Relaxed structures: MnFe2PdNi2

Biaxial strain was applied to MnFe2PdNi2 in the (001) plane. Positive strain is tensile. Indices refer to the conventional cell of the ordered crystal (Cm). The atoms and the rest of the lattice relaxed, so that the only stress is the imposed one.

MnFe2PdNi2 (Cm), -1.2% biaxial strain in the (001) plane, spin-polarized, relaxed in PBEsol (VASP):
{"group": "Cm", "cell": {"a": 7.937, "b": 3.595, "c": 5.162, "beta": 107.08}, "sites": [["Fe", "2a", 0.1739, 0.5, 0.3427], ["Fe", "2a", 0.3253, 0, 0.641], ["Mn", "2a", 0.0001, 0, 0.0141], ["Ni", "2a", 0.3395, 0, 0.1725], ["Ni", "2a", 0.4969, 0.5, 0.4953], ["Pd", "2a", 0.1642, 0.5, 0.8345]]}

MnFe2PdNi2 (Cm), +1.2% biaxial strain in the (001) plane, spin-polarized, relaxed in PBEsol (VASP):
{"group": "Cm", "cell": {"a": 8.13, "b": 3.682, "c": 5.087, "beta": 109.03}, "sites": [["Fe", "2a", 0.1765, 0.5, 0.3568], ["Fe", "2a", 0.3247, 0, 0.6566], ["Mn", "2a", 0.4996, 0.5, 0.9884], ["Ni", "2a", 0.004, 0, 0.5046], ["Ni", "2a", 0.1586, 0.5, 0.8282], ["Pd", "2a", 0.3367, 0, 0.1653]]}

MnFe2PdNi2 (Cm), +2.4% biaxial strain in the (001) plane, spin-polarized, relaxed in PBEsol (VASP):
{"group": "Cm", "cell": {"a": 8.227, "b": 3.726, "c": 5.055, "beta": 110.27}, "sites": [["Fe", "2a", 0.1775, 0.5, 0.3559], ["Fe", "2a", 0.3241, 0, 0.6561], ["Mn", "2a", 0.4992, 0.5, 0.9897], ["Ni", "2a", 0.0046, 0, 0.505], ["Ni", "2a", 0.1575, 0.5, 0.8281], ["Pd", "2a", 0.3372, 0, 0.1653]]}

MnFe2PdNi2 (Cm), +2.4% biaxial strain in the (001) plane, other dimensions held, spin-polarized, relaxed in PBEsol (VASP):
{"group": "Cm", "cell": {"a": 8.227, "b": 3.726, "c": 5.134, "beta": 108.41}, "sites": [["Fe", "2a", 0.1768, 0.5, 0.3579], ["Fe", "2a", 0.3236, 0, 0.6558], ["Mn", "2a", 0.0003, 0, 0.9884], ["Ni", "2a", 0.0037, 0, 0.5042], ["Ni", "2a", 0.1586, 0.5, 0.8284], ["Pd", "2a", 0.3371, 0, 0.1652]]}
